Sn2GeGa5 (P3m1)

Sn2GeGa5 was modelled from Sn2GeSi5 (P3m1; itself made from Si by substitution) by replacing Si by Ga.

r2SCAN: meta-GGA DFT (VASP), gave the structure
PET-MAD-S 1.6: machine-learned potential, relaxed for itself

Computing times, on virtual CPUs of a shared AMD EPYC server
Method | k-points | One run
r2SCAN (VASP) | 10×10×3 | 3.1 min on 4 CPUs
TPSS (VASP) | 10×10×3 | 6 min on 4 CPUs
PET-MAD-S 1.6 | n/a | under 1 s on 1 CPU
One run is the wall time to compute the 8-atom cell from scratch, at fixed geometry with those k-points, plus any analysis of its bands, orbitals and charges, which differs between methods.

An atom moved by 1.0 Å as the cell relaxed, so its bonds may not be those that it was built with. The density of states is a broadened average over interpolated bands, and can be 20% or more from the value at the Fermi level itself.

The crystal is trigonal (P3m1). Its primitive cell in JSON:
{"lattice_angstrom": [[4.1178, 0.0, 0.0], [-2.0589, 3.5661, 0.0], [0.0, 0.0, 13.0785]], "species": ["Ga", "Ga", "Ga", "Ga", "Ga", "Ge", "Sn", "Sn"], "fractional": [[0.0, 0.0, 0.3967], [0.0, 0.0, 0.198], [0.3333, 0.6667, 0.3033], [0.3333, 0.6667, 0.0986], [0.6667, 0.3333, 0.6222], [0.0, 0.0, 0.5831], [0.0, 0.0, 0.967], [0.6667, 0.3333, 0.831]]}

At 0 K, PET-MAD-S 1.6 finds a vibration that is very soft or unstable. In r2SCAN it is unstable against its elements.

Property | Method and value
Formation energy (eV/atom) | r2SCAN gives 0.140, PET-MAD-S 1.6 gives 0.117
Volume per atom (Å³) | r2SCAN gives 24.01, PET-MAD-S 1.6 gives 23.90
Density of states at E_F (states/eV per atom) | r2SCAN gives 0.40

It has no band gap in r2SCAN, and the states at the Fermi level are mainly Ga p and Sn p.